Relaxed structures: TiNbMoAl

Films of TiNbMoAl with (110) faces were cut to different thicknesses. Each has the bulk's composition, and bare surfaces. The in-plane lattice was held at the bulk's, and all atoms relaxed.

TiNbMoAl (P4mm), relaxed in r2SCAN+D3(BJ)-ATM+SOC:
{"group": "P4mm", "cell": {"a": 3.261, "c": 6.111}, "sites": [["Al", "1b", 0.5, 0.5, 0.7424], ["Mo", "1b", 0.5, 0.5, 0.2342], ["Nb", "1a", 0, 0, 0.4767], ["Ti", "1a", 0, 0, 0.9998]]}

The (110) surface of TiNbMoAl (P4mm), 4.6 Å film, relaxed in r2SCAN:
8
Lattice="6.1378 0 0 0 4.624 0 0 0 15.2923" pbc="T T F"
Al 1.588 0 6.177
Mo 4.677 0 6.529
Ti 0.044 2.312 6.7
Nb 3.187 2.312 6.694
Ti 0.044 0 8.593
Nb 3.187 0 8.598
Mo 4.677 2.312 8.763
Al 1.588 2.312 9.115

The (110) surface of TiNbMoAl (P4mm), 4.6 Å film, relaxed in PBEsol:
8
Lattice="6.1034 0 0 0 4.5864 0 0 0 15.2923" pbc="T T F"
Al 1.574 0 6.191
Mo 4.658 0 6.545
Ti 0.042 2.293 6.706
Nb 3.167 2.293 6.71
Ti 0.042 0 8.587
Nb 3.167 0 8.582
Mo 4.658 2.293 8.747
Al 1.574 2.293 9.102

The (110) surface of TiNbMoAl (P4mm), 4.6 Å film, relaxed in r2SCAN+D3(BJ)-ATM+SOC:
8
Lattice="6.1129 0 0 0 4.612 0 0 0 15.2923" pbc="T T F"
Al 1.579 0 6.15
Mo 4.659 0 6.518
Ti 0.058 2.306 6.71
Nb 3.16 2.306 6.707
Ti 0.058 0 8.582
Nb 3.16 0 8.586
Mo 4.659 2.306 8.774
Al 1.579 2.306 9.142

The (110) surface of TiNbMoAl (P4mm), 6.9 Å film, relaxed in r2SCAN:
12
Lattice="6.1378 0 0 0 4.624 0 0 0 17.5846" pbc="T T F"
Al 1.595 0 6.413
Mo 4.67 0 6.543
Nb 3.271 2.312 6.527
Ti 6.08 2.312 6.568
Ti 0.017 0 8.792
Nb 3.213 0 8.792
Al 1.61 2.312 8.792
Mo 4.686 2.312 8.792
Mo 4.67 0 11.041
Ti 6.08 2.312 11.017
Nb 3.271 2.312 11.058
Al 1.595 0 11.172

The (110) surface of TiNbMoAl (P4mm), 6.9 Å film, relaxed in PBEsol:
12
Lattice="6.1034 0 0 0 4.5864 0 0 0 17.5846" pbc="T T F"
Al 1.585 0 6.412
Mo 4.646 0 6.573
Nb 3.255 2.293 6.557
Ti 6.045 2.293 6.587
Ti 0.026 0 8.792
Nb 3.184 0 8.792
Al 1.593 2.293 8.792
Mo 4.664 2.293 8.792
Mo 4.646 0 11.012
Nb 3.255 2.293 11.027
Ti 6.045 2.293 10.998
Al 1.585 0 11.173

The (110) surface of TiNbMoAl (P4mm), 6.9 Å film, relaxed in r2SCAN+D3(BJ)-ATM+SOC:
12
Lattice="6.1129 0 0 0 4.612 0 0 0 17.5846" pbc="T T F"
Al 1.587 0 6.405
Mo 4.652 0 6.544
Nb 3.25 2.306 6.532
Ti 6.064 2.306 6.572
Ti 0.023 0 8.792
Nb 3.194 0 8.792
Al 1.602 2.306 8.792
Mo 4.668 2.306 8.792
Mo 4.652 0 11.04
Ti 6.064 2.306 11.013
Nb 3.25 2.306 11.052
Al 1.587 0 11.18

The (110) surface of TiNbMoAl (P4mm), 9.2 Å film, relaxed in r2SCAN:
16
Lattice="6.1378 0 0 0 4.624 0 0 0 19.877" pbc="T T F"
Al 1.581 0 6.317
Mo 4.659 0 6.528
Nb 3.229 2.312 6.566
Ti 6.105 2.312 6.588
Ti 0.022 0 8.75
Nb 3.219 0 8.728
Al 1.606 2.312 8.826
Mo 4.706 2.312 8.797
Al 1.606 0 11.051
Mo 4.706 0 11.08
Ti 0.022 2.312 11.127
Nb 3.219 2.312 11.149
Nb 3.229 0 13.311
Ti 6.105 0 13.289
Mo 4.659 2.312 13.349
Al 1.581 2.312 13.56

The (110) surface of TiNbMoAl (P4mm), 9.2 Å film, relaxed in PBEsol:
16
Lattice="6.1034 0 0 0 4.5864 0 0 0 19.877" pbc="T T F"
Al 1.573 0 6.34
Mo 4.64 0 6.569
Nb 3.221 2.293 6.599
Ti 6.064 2.293 6.615
Nb 3.195 0 8.742
Ti 0.022 0 8.757
Al 1.59 2.293 8.829
Mo 4.681 2.293 8.808
Al 1.59 0 11.048
Mo 4.681 0 11.069
Ti 0.022 2.293 11.12
Nb 3.195 2.293 11.135
Nb 3.221 0 13.278
Ti 6.064 0 13.262
Mo 4.64 2.293 13.308
Al 1.573 2.293 13.537

The (110) surface of TiNbMoAl (P4mm), 9.2 Å film, relaxed in r2SCAN+D3(BJ)-ATM+SOC:
16
Lattice="6.1129 0 0 0 4.612 0 0 0 19.877" pbc="T T F"
Al 1.573 0 6.308
Mo 4.642 0 6.529
Nb 3.208 2.306 6.576
Ti 6.09 2.306 6.598
Nb 3.202 0 8.731
Ti 0.025 0 8.75
Al 1.597 2.306 8.835
Mo 4.688 2.306 8.8
Al 1.597 0 11.042
Mo 4.688 0 11.077
Ti 0.025 2.306 11.127
Nb 3.202 2.306 11.146
Nb 3.208 0 13.301
Ti 6.09 0 13.279
Mo 4.642 2.306 13.348
Al 1.573 2.306 13.569
